Relaxed structures: MgNi5

The outermost plane of Ni on both faces of a (010) film of MgNi5 was replaced by Pd, Pt or Au. The film has 12 atoms in its cell. They relaxed, at the in-plane lattice that an earlier step gave it.

A (010) film of MgNi5, about 11 Å thick, spin-polarized, relaxed in PBEsol:
12
Lattice="3.5313 0 0 0 3.5571 0 0 0 22.0434" pbc="T T F"
Ni 0 0 6.563
Ni 1.766 1.779 6.56
Ni 1.766 0 8.308
Mg 0 1.779 8.365
Ni 0 0 10.189
Ni 1.766 1.779 10.201
Ni 1.766 0 11.842
Ni 0 1.779 11.855
Mg 0 0 13.678
Ni 1.766 1.779 13.736
Ni 1.766 0 15.484
Ni 0 1.779 15.48

A (010) film of MgNi5, about 11 Å thick, spin-polarized, relaxed in r2SCAN (doubtful):
12
Lattice="3.5313 0 0 0 3.5571 0 0 0 22.0434" pbc="T T F"
Ni 0 0 6.516
Ni 1.766 1.779 6.516
Ni 1.766 0 8.27
Mg 0 1.779 8.354
Ni 0 0 10.183
Ni 1.766 1.779 10.194
Ni 1.766 0 11.85
Ni 0 1.779 11.86
Mg 0 0 13.689
Ni 1.766 1.779 13.773
Ni 1.766 0 15.528
Ni 0 1.779 15.528

A (010) film of MgNi5, about 11 Å thick, with Pd for the outermost Ni, spin-polarized, relaxed in PBEsol:
12
Lattice="3.5313 0 0 0 3.5571 0 0 0 21.9237" pbc="T T F"
Pd 0 0 6.328
Pd 1.766 1.779 6.264
Ni 1.766 0 8.33
Mg 0 1.779 8.252
Ni 0 0 10.126
Ni 1.766 1.779 10.146
Ni 1.766 0 11.778
Ni 0 1.779 11.798
Ni 1.766 1.779 13.594
Mg 0 0 13.672
Pd 0 1.779 15.596
Pd 1.766 0 15.66

A (010) film of MgNi5, about 11 Å thick, with Pd for the outermost Ni, spin-polarized, relaxed in r2SCAN (doubtful):
12
Lattice="3.5313 0 0 0 3.5571 0 0 0 21.9237" pbc="T T F"
Pd 1.766 1.779 6.23
Pd 0 0 6.292
Mg 0 1.779 8.222
Ni 1.766 0 8.311
Ni 0 0 10.109
Ni 1.766 1.779 10.131
Ni 1.766 0 11.793
Ni 0 1.779 11.814
Ni 1.766 1.779 13.612
Mg 0 0 13.702
Pd 0 1.779 15.632
Pd 1.766 0 15.693

A (010) film of MgNi5, about 11 Å thick, with Pt for the outermost Ni, spin-polarized, relaxed in PBEsol:
12
Lattice="3.5313 0 0 0 3.5571 0 0 0 21.9237" pbc="T T F"
Pt 1.766 1.779 6.146
Pt 0 0 6.367
Ni 1.766 0 8.304
Mg 0 1.779 8.269
Ni 0 0 10.123
Ni 1.766 1.779 10.147
Ni 1.766 0 11.777
Ni 0 1.779 11.801
Ni 1.766 1.779 13.62
Mg 0 0 13.655
Pt 0 1.779 15.556
Pt 1.766 0 15.778

A (010) film of MgNi5, about 11 Å thick, with Pt for the outermost Ni, spin-polarized, relaxed in r2SCAN (doubtful):
12
Lattice="3.5313 0 0 0 3.5571 0 0 0 21.9237" pbc="T T F"
Pt 1.766 1.779 6.108
Pt 0 0 6.33
Mg 0 1.779 8.233
Ni 1.766 0 8.289
Ni 0 0 10.106
Ni 1.766 1.779 10.132
Ni 1.766 0 11.792
Ni 0 1.779 11.817
Ni 1.766 1.779 13.635
Mg 0 0 13.691
Pt 0 1.779 15.594
Pt 1.766 0 15.816

A (010) film of MgNi5, about 11 Å thick, with Au for the outermost Ni, spin-polarized, relaxed in PBEsol:
12
Lattice="3.5313 0 0 0 3.5571 0 0 0 21.9237" pbc="T T F"
Au 1.766 1.779 5.408
Au 0 0 6.33
Mg 0 1.779 8.218
Ni 1.766 0 8.413
Ni 0 0 10.127
Ni 1.766 1.779 10.143
Ni 1.766 0 11.781
Ni 0 1.779 11.797
Ni 1.766 1.779 13.511
Mg 0 0 13.705
Au 0 1.779 15.594
Au 1.766 0 16.516

A (010) film of MgNi5, about 11 Å thick, with Au for the outermost Ni, spin-polarized, relaxed in r2SCAN (doubtful):
12
Lattice="3.5313 0 0 0 3.5571 0 0 0 21.9237" pbc="T T F"
Au 1.766 1.779 5.182
Au 0 0 6.291
Mg 0 1.779 8.181
Ni 1.766 0 8.397
Ni 0 0 10.117
Ni 1.766 1.779 10.134
Ni 1.766 0 11.789
Ni 0 1.779 11.806
Ni 1.766 1.779 13.527
Mg 0 0 13.743
Au 0 1.779 15.632
Au 1.766 0 16.741
